Relaxed structures: RuCoCu2

Films of RuCoCu2 with (11-20) faces were cut to different thicknesses. Each has the bulk's composition, and bare surfaces. The in-plane lattice was held at the bulk's, and all atoms relaxed.

RuCoCu2 (P3m1), spin-polarized, relaxed in PBEsol:
{"group": "P3m1", "cell": {"a": 2.573, "c": 8.222}, "sites": [["Co", "1b", "1/3", "2/3", 0.1243], ["Cu", "1b", "1/3", "2/3", 0.6194], ["Cu", "1c", "2/3", "1/3", 0.3708], ["Ru", "1c", "2/3", "1/3", 0.8855]]}

The (11-20) surface of RuCoCu2 (P3m1), 3.9 Å film, spin-polarized, relaxed in PBEsol:
12
Lattice="8.222 0 0 0 4.4568 0 0 0 15.5732" pbc="T T F"
Cu 3.116 0.725 6.578
Cu 5.16 3.727 6.59
Ru 0.971 3.784 6.583
Co 7.193 0.663 6.67
Cu 5.139 1.513 7.787
Ru 0.969 1.553 7.787
Cu 3.154 2.942 7.787
Co 7.188 2.934 7.787
Co 7.193 0.663 8.903
Cu 3.116 0.725 8.995
Cu 5.16 3.727 8.983
Ru 0.971 3.784 8.99

The (11-20) surface of RuCoCu2 (P3m1), 5.1 Å film, spin-polarized, relaxed in PBEsol:
16
Lattice="8.222 0 0 0 4.4568 0 0 0 16.8598" pbc="T T F"
Cu 3.116 0.712 6.632
Ru 0.932 3.759 6.587
Co 7.205 0.671 6.741
Cu 5.175 3.751 6.658
Ru 0.992 1.545 7.722
Cu 5.142 1.514 7.741
Cu 3.137 2.963 7.722
Co 7.189 2.913 7.778
Cu 3.137 0.735 9.138
Co 7.189 0.684 9.082
Cu 5.142 3.742 9.119
Ru 0.992 3.773 9.138
Co 7.205 2.899 10.118
Cu 5.175 1.522 10.202
Cu 3.116 2.94 10.228
Ru 0.932 1.531 10.273

The (11-20) surface of RuCoCu2 (P3m1), 6.4 Å film, spin-polarized, relaxed in PBEsol:
20
Lattice="8.222 0 0 0 4.4568 0 0 0 18.1464" pbc="T T F"
Ru 0.952 3.76 6.541
Cu 3.134 0.71 6.626
Co 7.167 0.67 6.719
Cu 5.167 3.726 6.653
Ru 0.957 1.521 7.682
Cu 5.148 1.514 7.803
Cu 3.13 2.959 7.772
Co 7.214 2.951 7.804
Co 7.228 0.748 9.073
Cu 3.103 0.76 9.073
Ru 0.979 3.709 9.073
Cu 5.172 3.73 9.073
Cu 5.148 1.514 10.343
Co 7.214 2.951 10.342
Cu 3.13 2.959 10.374
Ru 0.957 1.521 10.464
Co 7.167 0.67 11.428
Cu 3.134 0.71 11.521
Cu 5.167 3.726 11.493
Ru 0.952 3.76 11.605

The (11-20) surface of RuCoCu2 (P3m1), 7.7 Å film, spin-polarized, relaxed in PBEsol:
24
Lattice="8.222 0 0 0 4.4568 0 0 0 19.4329" pbc="T T F"
Ru 0.937 3.747 6.536
Cu 3.132 0.704 6.645
Co 7.162 0.664 6.746
Cu 5.163 3.727 6.667
Ru 0.969 1.511 7.692
Cu 5.146 1.517 7.809
Co 7.207 2.948 7.803
Cu 3.128 2.954 7.768
Co 7.223 0.749 9.094
Cu 3.124 0.759 9.116
Ru 0.966 3.732 9.062
Cu 5.178 3.728 9.109
Cu 5.178 1.5 10.324
Cu 3.124 2.987 10.317
Co 7.223 2.978 10.339
Ru 0.966 1.504 10.371
Co 7.207 0.72 11.63
Cu 5.146 3.746 11.624
Cu 3.128 0.726 11.665
Ru 0.969 3.739 11.741
Co 7.162 2.892 12.687
Cu 5.163 1.499 12.766
Cu 3.132 2.932 12.788
Ru 0.937 1.519 12.897
